Relaxed structures: RuRh3Co2

Biaxial strain was applied to RuRh3Co2 in the (001) plane. Positive strain is tensile. Indices refer to the conventional cell of the ordered crystal (C2/m). The atoms and the rest of the lattice relaxed, so that the only stress is the imposed one.

RuRh3Co2 (C2/m), -1.2% biaxial strain in the (001) plane, spin-polarized, relaxed in PBEsol (VASP):
{"group": "C2/m", "cell": {"a": 4.485, "b": 7.739, "c": 4.493, "beta": 109.24}, "sites": [["Co", "4g", 0, 0.3371, 0], ["Rh", "2a", 0, 0, 0], ["Rh", "4h", 0, 0.1694, 0.5], ["Ru", "2d", 0, 0.5, 0.5]]}

RuRh3Co2 (C2/m), +1.2% biaxial strain in the (001) plane, spin-polarized, relaxed in PBEsol (VASP):
{"group": "C2/m", "cell": {"a": 4.594, "b": 7.927, "c": 4.462, "beta": 109.89}, "sites": [["Co", "4g", 0, 0.3382, 0], ["Rh", "2a", 0, 0, 0], ["Rh", "4h", 0, 0.1704, 0.5], ["Ru", "2d", 0, 0.5, 0.5]]}

RuRh3Co2 (C2/m), +2.4% biaxial strain in the (001) plane, spin-polarized, relaxed in PBEsol (VASP):
{"group": "C2/m", "cell": {"a": 4.648, "b": 8.021, "c": 4.446, "beta": 110.22}, "sites": [["Co", "4g", 0, 0.3391, 0], ["Rh", "2a", 0, 0, 0], ["Rh", "4h", 0, 0.1711, 0.5], ["Ru", "2d", 0, 0.5, 0.5]]}

RuRh3Co2 (C2/m), +2.4% biaxial strain in the (001) plane, other dimensions held, spin-polarized, relaxed in PBEsol (VASP):
{"group": "C2/m", "cell": {"a": 4.648, "b": 8.021, "c": 4.49, "beta": 109.99}, "sites": [["Co", "4g", 0, 0.3387, 0], ["Rh", "2a", 0, 0, 0], ["Rh", "4h", 0, 0.1706, 0.5], ["Ru", "2d", 0, 0.5, 0.5]]}
